Relaxed structures: Ga3AlPAs3

Hydrostatic pressure was applied to Ga3AlPAs3. The atoms and the lattice relaxed at each pressure.

Ga3AlPAs3 (R3m), at 2 GPa, relaxed in HSE06:
{"group": "R3m", "cell": {"a": 3.947, "c": 38.688}, "sites": [["Al", "3a", 0, 0, 0.9995], ["As", "3a", 0, 0, 0.4387], ["As", "3a", 0, 0, 0.6875], ["As", "3a", 0, 0, 0.9365], ["Ga", "3a", 0, 0, 0.2481], ["Ga", "3a", 0, 0, 0.5018], ["Ga", "3a", 0, 0, 0.7506], ["P", "3a", 0, 0, 0.1874]]}

Ga3AlPAs3 (R3m), at 2 GPa, relaxed in PBEsol:
{"group": "R3m", "cell": {"a": 3.931, "c": 38.539}, "sites": [["Al", "3a", 0, 0, 0.0005], ["As", "3a", 0, 0, 0.0637], ["As", "3a", 0, 0, 0.3124], ["As", "3a", 0, 0, 0.5612], ["Ga", "3a", 0, 0, 0.2493], ["Ga", "3a", 0, 0, 0.4982], ["Ga", "3a", 0, 0, 0.752], ["P", "3a", 0, 0, 0.8127]]}

Ga3AlPAs3 (R3m), at 2 GPa, relaxed in r2SCAN:
{"group": "R3m", "cell": {"a": 3.938, "c": 38.6}, "sites": [["Al", "3a", 0, 0, 0.0004], ["As", "3a", 0, 0, 0.0636], ["As", "3a", 0, 0, 0.3125], ["As", "3a", 0, 0, 0.5613], ["Ga", "3a", 0, 0, 0.2494], ["Ga", "3a", 0, 0, 0.4983], ["Ga", "3a", 0, 0, 0.7519], ["P", "3a", 0, 0, 0.8126]]}

Ga3AlPAs3 (R3m), at 4 GPa, relaxed in HSE06:
{"group": "R3m", "cell": {"a": 3.917, "c": 38.401}, "sites": [["Al", "3a", 0, 0, 0.9995], ["As", "3a", 0, 0, 0.4387], ["As", "3a", 0, 0, 0.6875], ["As", "3a", 0, 0, 0.9365], ["Ga", "3a", 0, 0, 0.2481], ["Ga", "3a", 0, 0, 0.5018], ["Ga", "3a", 0, 0, 0.7506], ["P", "3a", 0, 0, 0.1873]]}

Ga3AlPAs3 (R3m), at 4 GPa, relaxed in PBEsol:
{"group": "R3m", "cell": {"a": 3.901, "c": 38.245}, "sites": [["Al", "3a", 0, 0, 0.0005], ["As", "3a", 0, 0, 0.0637], ["As", "3a", 0, 0, 0.3123], ["As", "3a", 0, 0, 0.5612], ["Ga", "3a", 0, 0, 0.2493], ["Ga", "3a", 0, 0, 0.4981], ["Ga", "3a", 0, 0, 0.752], ["P", "3a", 0, 0, 0.8128]]}

Ga3AlPAs3 (R3m), at 4 GPa, relaxed in r2SCAN:
{"group": "R3m", "cell": {"a": 3.909, "c": 38.316}, "sites": [["Al", "3a", 0, 0, 0.0005], ["As", "3a", 0, 0, 0.0636], ["As", "3a", 0, 0, 0.3124], ["As", "3a", 0, 0, 0.5613], ["Ga", "3a", 0, 0, 0.2494], ["Ga", "3a", 0, 0, 0.4982], ["Ga", "3a", 0, 0, 0.7519], ["P", "3a", 0, 0, 0.8127]]}

Ga3AlPAs3 (R3m), at 6 GPa, relaxed in HSE06:
{"group": "R3m", "cell": {"a": 3.891, "c": 38.14}, "sites": [["Al", "3a", 0, 0, 0.0005], ["As", "3a", 0, 0, 0.0635], ["As", "3a", 0, 0, 0.3125], ["As", "3a", 0, 0, 0.5613], ["Ga", "3a", 0, 0, 0.2494], ["Ga", "3a", 0, 0, 0.4982], ["Ga", "3a", 0, 0, 0.7519], ["P", "3a", 0, 0, 0.8127]]}

Ga3AlPAs3 (R3m), at 6 GPa, relaxed in PBEsol:
{"group": "R3m", "cell": {"a": 3.873, "c": 37.98}, "sites": [["Al", "3a", 0, 0, 0.9995], ["As", "3a", 0, 0, 0.4388], ["As", "3a", 0, 0, 0.6877], ["As", "3a", 0, 0, 0.9363], ["Ga", "3a", 0, 0, 0.2479], ["Ga", "3a", 0, 0, 0.5019], ["Ga", "3a", 0, 0, 0.7507], ["P", "3a", 0, 0, 0.1872]]}

Ga3AlPAs3 (R3m), at 6 GPa, relaxed in r2SCAN:
{"group": "R3m", "cell": {"a": 3.882, "c": 38.058}, "sites": [["Al", "3a", 0, 0, 0.9995], ["As", "3a", 0, 0, 0.4387], ["As", "3a", 0, 0, 0.6876], ["As", "3a", 0, 0, 0.9364], ["Ga", "3a", 0, 0, 0.248], ["Ga", "3a", 0, 0, 0.5018], ["Ga", "3a", 0, 0, 0.7506], ["P", "3a", 0, 0, 0.1873]]}
